Computed properties of Cu2ZnHfSe4 (I-42m)

Cu2ZnHfSe4 was derived from Cu2HgSnSe4 (I-42m) by replacing Hg by Zn, then replacing Sn by Hf.

Method
Structure relaxed by r2SCAN in the program VASP. Also run on that structure: PBE (VASP). Relaxed separately: PBEsol (GPAW) and the machine-learned potential PET-MAD-S 1.6.

Computing times, on virtual CPUs of a shared server
Method | k-points | One run
r2SCAN (VASP) | 6×6×6 | not given
r2SCAN (GPAW) | 6×6×6 | 4 min on 8 CPUs
PBEsol (GPAW) | 6×6×6 | 2.8 min on 2 CPUs
PBE (VASP) | 6×6×6 | not given
SCAN (GPAW) | 6×6×6 | 7.7 min on 2 CPUs
PET-MAD-S 1.6 | n/a | under 1 s on 1 CPU
One run is the wall time to compute the 8-atom cell from scratch, at fixed geometry with those k-points, plus any analysis of its bands, orbitals and charges, which differs between methods.

Properties
Property | Method and value
Band gap (eV) | r2SCAN gives 1.19, PBEsol gives 0.94, PBE gives 0.94
Formation energy (eV/atom) | r2SCAN gives −0.755, PBEsol gives −0.574, PET-MAD-S 1.6 gives −0.739
Volume per atom (Å³) | r2SCAN gives 22.91, PBEsol gives 22.47, PET-MAD-S 1.6 gives 22.84
Bulk modulus (GPa) | PET-MAD-S 1.6 gives 66
Highest TO phonon at Γ (cm⁻¹) | PET-MAD-S 1.6 gives 236

In r2SCAN the valence edge is mainly Cu d and Se p; the conduction edge is mainly Hf d and Zn s.

Stability
At 0 K, local-orbital PBE in the program CP2K finds no imaginary vibration at the zone centre.

Structure
data_Cu2ZnHfSe4
_symmetry_space_group_name_H-M 'I-42m'
_symmetry_Int_Tables_number 121
_cell_length_a 5.716
_cell_length_b 5.716
_cell_length_c 11.22
_cell_angle_alpha 90
_cell_angle_beta 90
_cell_angle_gamma 90
loop_
_atom_site_label
_atom_site_fract_x
_atom_site_fract_y
_atom_site_fract_z
Cu1 0 0.5 0.25
Se1 0.2452 0.2452 0.1307
Hf1 0 0 0.5
Zn1 0 0 0

Hf has 4 Se at 2.53 Å; Zn has 4 Se at 2.47 Å; Cu has 4 Se at 2.42 Å.